Relaxed structures: YInH6O6

In YInH6O6, every In atom was replaced by Sc, La or Lu. Each began in the structure of YInH6O6, and the atoms and the lattice relaxed within its symmetry.

YInH6O6 (P-6), relaxed in LAK (VASP):
{"group": "P-6", "cell": {"a": 6.44, "c": 3.369}, "sites": [["H", "3j", 0.5162, 0.0602, 0], ["H", "3k", 0.3669, 0.1862, 0.5], ["In", "1a", 0, 0, 0], ["O", "3j", 0.0556, 0.6255, 0], ["O", "3k", 0.2506, 0.0163, 0.5], ["Y", "1d", "1/3", "2/3", 0.5]]}

YInH6O6 (P-6), relaxed in PBE (CP2K):
{"group": "P-6", "cell": {"a": 6.657, "c": 3.322}, "sites": [["H", "3j", 0.4995, 0.0435, 0], ["H", "3k", 0.3555, 0.1907, 0.5], ["In", "1a", 0, 0, 0], ["O", "3j", 0.0653, 0.6223, 0], ["O", "3k", 0.249, 0.0229, 0.5], ["Y", "1d", "1/3", "2/3", 0.5]]}

YScH6O6 (P-6), relaxed in LAK (VASP):
{"group": "P-6", "cell": {"a": 6.262, "c": 3.392}, "sites": [["H", "3j", 0.5339, 0.0695, 0], ["H", "3k", 0.3726, 0.1915, 0.5], ["O", "3j", 0.0522, 0.6378, 0], ["O", "3k", 0.2535, 0.0175, 0.5], ["Sc", "1a", 0, 0, 0], ["Y", "1d", "1/3", "2/3", 0.5]]}

YScH6O6 (P-6), relaxed in PBE (CP2K):
{"group": "P-6", "cell": {"a": 6.371, "c": 3.338}, "sites": [["H", "3j", 0.519, 0.0591, 0], ["H", "3k", 0.3631, 0.1925, 0.5], ["O", "3j", 0.0557, 0.6334, 0], ["O", "3k", 0.2493, 0.0186, 0.5], ["Sc", "1a", 0, 0, 0], ["Y", "1d", "1/3", "2/3", 0.5]]}

LaYH6O6 (P-6), relaxed in PBEsol (VASP):
{"group": "P-6", "cell": {"a": 6.365, "c": 3.632}, "sites": [["H", "3j", 0.512, 0.042, 0], ["H", "3k", 0.4031, 0.1999, 0.5], ["La", "1a", 0, 0, 0], ["O", "3j", 0.0709, 0.645, 0], ["O", "3k", 0.2888, 0.0251, 0.5], ["Y", "1d", "1/3", "2/3", 0.5]]}

LaYH6O6 (P-6), relaxed in LAK (VASP):
{"group": "P-6", "cell": {"a": 6.464, "c": 3.716}, "sites": [["H", "3j", 0.5227, 0.4764, 0], ["H", "3k", 0.4079, 0.1893, 0.5], ["La", "1a", 0, 0, 0], ["O", "3j", 0.072, 0.645, 0], ["O", "3k", 0.2865, 0.0223, 0.5], ["Y", "1d", "1/3", "2/3", 0.5]]}

LaYH6O6 (P-6), relaxed in PBE (CP2K):
{"group": "P-6", "cell": {"a": 6.507, "c": 3.702}, "sites": [["H", "3j", 0.5188, 0.0412, 0], ["H", "3k", 0.4025, 0.1891, 0.5], ["La", "1a", 0, 0, 0], ["O", "3j", 0.0743, 0.6463, 0], ["O", "3k", 0.2835, 0.0213, 0.5], ["Y", "1d", "1/3", "2/3", 0.5]]}

YLuH6O6 (P-6), relaxed in LAK (VASP):
{"group": "P-6", "cell": {"a": 6.277, "c": 3.516}, "sites": [["H", "3j", 0.5276, 0.4643, 0], ["H", "3k", 0.3886, 0.1941, 0.5], ["Lu", "1a", 0, 0, 0], ["O", "3j", 0.0594, 0.6449, 0], ["O", "3k", 0.2666, 0.0216, 0.5], ["Y", "1d", "1/3", "2/3", 0.5]]}

YLuH6O6 (P-6), relaxed in PBE (CP2K):
{"group": "P-6", "cell": {"a": 6.339, "c": 3.498}, "sites": [["H", "3j", 0.527, 0.0561, 0], ["H", "3k", 0.3825, 0.1945, 0.5], ["Lu", "1a", 0, 0, 0], ["O", "3j", 0.0624, 0.6441, 0], ["O", "3k", 0.2646, 0.0212, 0.5], ["Y", "1d", "1/3", "2/3", 0.5]]}

LaYH6O6 (P-6), held on the lattice of YInH6O6, relaxed in PBEsol (VASP):
{"group": "P-6", "cell": {"a": 6.409, "c": 3.293}, "sites": [["H", "3j", 0.5108, 0.0382, 0], ["H", "3k", 0.4072, 0.2166, 0.5], ["La", "1a", 0, 0, 0], ["O", "3j", 0.0706, 0.648, 0], ["O", "3k", 0.3059, 0.0406, 0.5], ["Y", "1d", "1/3", "2/3", 0.5]]}

LaYH6O6 (P-6), held on the lattice of YInH6O6, relaxed in LAK (VASP):
{"group": "P-6", "cell": {"a": 6.439, "c": 3.369}, "sites": [["H", "3j", 0.5213, 0.477, 0], ["H", "3k", 0.416, 0.2112, 0.5], ["La", "1a", 0, 0, 0], ["O", "3j", 0.0708, 0.6481, 0], ["O", "3k", 0.3065, 0.0404, 0.5], ["Y", "1d", "1/3", "2/3", 0.5]]}

LaYH6O6 (P-6), held on the lattice of YInH6O6, relaxed in PBE (CP2K):
{"group": "P-6", "cell": {"a": 6.655, "c": 3.322}, "sites": [["H", "3j", 0.5144, 0.0328, 0], ["H", "3k", 0.4017, 0.2042, 0.5], ["La", "1a", 0, 0, 0], ["O", "3j", 0.0765, 0.6482, 0], ["O", "3k", 0.2964, 0.0371, 0.5], ["Y", "1d", "1/3", "2/3", 0.5]]}
